Relaxed structures: W2MoCrC4

Biaxial strain was applied to W2MoCrC4 in the (001) plane. Positive strain is tensile. Indices refer to the conventional cell of the ordered crystal (Pmm2). The atoms and the rest of the lattice relaxed, so that the only stress is the imposed one.

W2MoCrC4 (Pmm2), -0.5% biaxial strain in the (001) plane, relaxed in PBEsol (VASP):
{"group": "Pmm2", "cell": {"a": 2.847, "b": 5.522, "c": 4.946}, "sites": [["C", "2g", 0, 0.2595, 0.9939], ["C", "2h", 0.5, 0.2541, 0.506], ["Cr", "1d", 0.5, 0.5, 0.8344], ["Mo", "1c", 0.5, 0, 0.8336], ["W", "1a", 0, 0, 0.3331], ["W", "1b", 0, 0.5, 0.3325]]}

W2MoCrC4 (Pmm2), -1% biaxial strain in the (001) plane, relaxed in PBEsol (VASP):
{"group": "Pmm2", "cell": {"a": 2.833, "b": 5.494, "c": 4.963}, "sites": [["C", "2g", 0, 0.2597, 0.994], ["C", "2h", 0.5, 0.2541, 0.5066], ["Cr", "1d", 0.5, 0.5, 0.8341], ["Mo", "1c", 0.5, 0, 0.8332], ["W", "1a", 0, 0, 0.3327], ["W", "1b", 0, 0.5, 0.3323]]}

W2MoCrC4 (Pmm2), -1.5% biaxial strain in the (001) plane, relaxed in PBEsol (VASP):
{"group": "Pmm2", "cell": {"a": 2.818, "b": 5.467, "c": 4.979}, "sites": [["C", "2g", 0, 0.2599, 0.9941], ["C", "2h", 0.5, 0.254, 0.5072], ["Cr", "1d", 0.5, 0.5, 0.8337], ["Mo", "1c", 0.5, 0, 0.8328], ["W", "1a", 0, 0, 0.3322], ["W", "1b", 0, 0.5, 0.3321]]}

W2MoCrC4 (Pmm2), -1.5% biaxial strain in the (001) plane, other dimensions held, relaxed in PBEsol (VASP):
{"group": "Pmm2", "cell": {"a": 2.818, "b": 5.467, "c": 4.93}, "sites": [["C", "2g", 0, 0.26, 0.9934], ["C", "2h", 0.5, 0.2542, 0.5071], ["Cr", "1d", 0.5, 0.5, 0.8339], ["Mo", "1c", 0.5, 0, 0.8334], ["W", "1a", 0, 0, 0.3327], ["W", "1b", 0, 0.5, 0.3324]]}
